Relaxed structures: Ti4AlSb

Films of Ti4AlSb with (110) faces were cut to different thicknesses. Each has the bulk's composition, and bare surfaces. Indices refer to the conventional cell of the ordered crystal (C2/m). The in-plane lattice was held at the bulk's, and all atoms relaxed.

Ti4AlSb (C2/m), relaxed in PBEsol:
{"group": "C2/m", "cell": {"a": 9.446, "b": 3.679, "c": 6.166, "beta": 108.75}, "sites": [["Al", "2a", 0, 0, 0], ["Sb", "2c", 0, 0, 0.5], ["Ti", "4i", 0.1676, 0.5, 0.8433], ["Ti", "4i", 0.1693, 0.5, 0.3258]]}

Ti4AlSb (C2/m), relaxed in r2SCAN+SOC:
{"group": "C2/m", "cell": {"a": 9.53, "b": 3.709, "c": 6.209, "beta": 108.76}, "sites": [["Al", "2a", 0, 0, 0], ["Sb", "2c", 0, 0, 0.5], ["Ti", "4i", 0.1675, 0.5, 0.8433], ["Ti", "4i", 0.1689, 0.5, 0.3258]]}

The (110) surface of Ti4AlSb (C2/m), 3.4 Å film, relaxed in r2SCAN:
6
Lattice="6.2077 -0.0027 0 -1.5303 4.8789 0 0 0 15.2617" pbc="T T F"
Ti 4.718 0.755 6.631
Ti 1.482 0.826 6.656
Sb 1.574 3.466 7.631
Al 4.678 3.465 7.631
Ti 3.197 1.227 8.606
Ti -0.039 1.298 8.631

The (110) surface of Ti4AlSb (C2/m), 3.4 Å film, relaxed in PBEsol:
6
Lattice="6.1665 0 0 -1.518 4.836 0 0 0 15.2617" pbc="T T F"
Ti 4.681 0.762 6.633
Ti 1.48 0.813 6.66
Sb 1.565 3.437 7.631
Al 4.648 3.437 7.631
Ti 3.168 1.224 8.602
Ti -0.032 1.275 8.629

The (110) surface of Ti4AlSb (C2/m), 6.8 Å film, relaxed in r2SCAN:
12
Lattice="6.2077 -0.0027 0 -1.5303 4.8789 0 0 0 18.664" pbc="T T F"
Ti 4.793 0.204 6.901
Ti 1.118 0.527 7.028
Al 4.777 2.873 7.152
Sb 1.332 3.263 7.513
Ti 3.105 1.283 8.744
Ti -0.286 1.497 9.225
Ti 3.435 4.023 9.439
Ti 0.044 4.237 9.92
Sb 1.817 2.258 11.151
Al 4.579 2.645 11.512
Ti 3.561 0.114 11.636
Ti -0.114 0.438 11.763

The (110) surface of Ti4AlSb (C2/m), 6.8 Å film, relaxed in PBEsol:
12
Lattice="6.1665 0 0 -1.518 4.836 0 0 0 18.664" pbc="T T F"
Ti 4.772 0.183 6.895
Ti 1.067 0.524 7.078
Al 4.75 2.82 7.137
Sb 1.314 3.25 7.557
Ti 3.078 1.243 8.71
Ti -0.313 1.496 9.262
Ti 3.444 3.978 9.403
Ti 0.052 4.231 9.954
Sb 1.816 2.224 11.107
Al 4.547 2.654 11.527
Ti 3.582 0.114 11.586
Ti -0.124 0.455 11.769

The (110) surface of Ti4AlSb (C2/m), 10.2 Å film, relaxed in r2SCAN:
18
Lattice="6.2077 -0.0027 0 -1.5303 4.8789 0 0 0 22.0664" pbc="T T F"
Ti 4.824 0.607 6.664
Ti 1.373 0.745 6.65
Sb 1.517 3.443 7.477
Al 4.738 3.361 7.518
Ti 3.167 1.306 8.702
Ti -0.058 1.364 8.817
Ti 3.184 4.14 9.874
Ti -0.008 4.172 9.893
Sb 1.575 2.054 11.033
Al 4.679 2.053 11.033
Ti 1.628 4.816 12.174
Ti 4.643 4.845 12.192
Ti 3.208 2.744 13.249
Ti -0.017 2.803 13.364
Al 4.619 0.745 14.549
Sb 1.632 0.665 14.589
Ti 1.777 3.364 15.416
Ti 4.533 3.499 15.402

The (110) surface of Ti4AlSb (C2/m), 10.2 Å film, relaxed in PBEsol:
18
Lattice="6.1665 0 0 -1.518 4.836 0 0 0 22.0664" pbc="T T F"
Ti 4.778 0.647 6.682
Ti 1.378 0.748 6.684
Sb 1.524 3.428 7.516
Al 4.69 3.358 7.548
Ti 3.147 1.297 8.725
Ti -0.058 1.357 8.821
Ti -0.011 4.138 9.903
Ti 3.166 4.107 9.891
Sb 1.565 2.037 11.033
Al 4.648 2.037 11.033
Ti 1.624 4.772 12.163
Ti 4.612 4.804 12.176
Ti 3.189 2.717 13.245
Ti -0.017 2.777 13.342
Al 4.607 0.717 14.518
Sb 1.606 0.647 14.551
Ti 1.753 3.326 15.382
Ti 4.519 3.427 15.385

The (110) surface of Ti4AlSb (C2/m), 13.6 Å film, relaxed in r2SCAN:
24
Lattice="6.2077 -0.0027 0 -1.5303 4.8789 0 0 0 25.4688" pbc="T T F"
Ti 1.353 0.741 6.647
Ti 4.835 0.585 6.67
Al 4.749 3.338 7.496
Sb 1.501 3.44 7.452
Ti 3.162 1.309 8.686
Ti -0.058 1.365 8.831
Ti 3.17 4.141 9.83
Ti 0.005 4.163 9.874
Sb 1.608 2.061 11.038
Al 4.643 2.078 11.033
Ti 4.621 4.834 12.127
Ti 1.658 4.808 12.156
Ti 3.206 2.739 13.341
Ti -0.038 2.768 13.312
Sb 1.542 0.636 14.43
Al 4.715 0.616 14.436
Ti 1.615 3.413 15.595
Ti 4.658 3.432 15.639
Ti 3.208 1.332 16.638
Ti -0.012 1.388 16.783
Sb 0.119 4.136 18.017
Al 3.079 4.235 17.973
Ti 1.797 1.956 18.822
Ti 4.523 2.109 18.799

The (110) surface of Ti4AlSb (C2/m), 13.6 Å film, relaxed in PBEsol:
24
Lattice="6.1665 0 0 -1.518 4.836 0 0 0 25.4688" pbc="T T F"
Ti 4.79 0.631 6.696
Ti 1.36 0.744 6.694
Al 4.698 3.34 7.541
Sb 1.513 3.424 7.503
Ti 3.145 1.299 8.722
Ti -0.059 1.358 8.845
Ti 0.002 4.131 9.898
Ti 3.152 4.107 9.865
Al 4.619 2.058 11.047
Sb 1.591 2.042 11.05
Ti 4.596 4.791 12.135
Ti 1.648 4.765 12.158
Ti -0.035 2.746 13.311
Ti 3.183 2.72 13.333
Sb 1.539 0.633 14.418
Al 4.678 0.617 14.422
Ti 1.61 3.38 15.571
Ti 4.627 3.404 15.604
Ti 3.189 1.317 16.623
Ti -0.015 1.376 16.746
Al 3.081 4.171 17.928
Sb 0.099 4.087 17.966
Ti 1.77 1.931 18.775
Ti 4.507 2.044 18.772

The (110) surface of Ti4AlSb (C2/m), 13.6 Å film, relaxed in r2SCAN+SOC:
24
Lattice="6.2083 -0.0028 0 -1.5305 4.8789 0 0 0 25.4688" pbc="T T F"
Ti 1.354 0.741 6.647
Ti 4.836 0.583 6.671
Al 4.75 3.337 7.495
Sb 1.501 3.439 7.452
Ti 3.162 1.309 8.686
Ti -0.057 1.365 8.832
Ti 3.17 4.141 9.83
Ti 0.005 4.162 9.874
Sb 1.609 2.061 11.038
Al 4.643 2.078 11.033
Ti 4.622 4.834 12.127
Ti 1.658 4.808 12.157
Ti 3.206 2.739 13.341
Ti -0.038 2.768 13.312
Sb 1.542 0.636 14.43
Al 4.715 0.616 14.436
Ti 1.615 3.414 15.594
Ti 4.658 3.433 15.639
Ti 3.207 1.332 16.637
Ti -0.012 1.388 16.782
Sb 0.119 4.136 18.017
Al 3.078 4.236 17.973
Ti 1.797 1.956 18.822
Ti 4.523 2.111 18.798
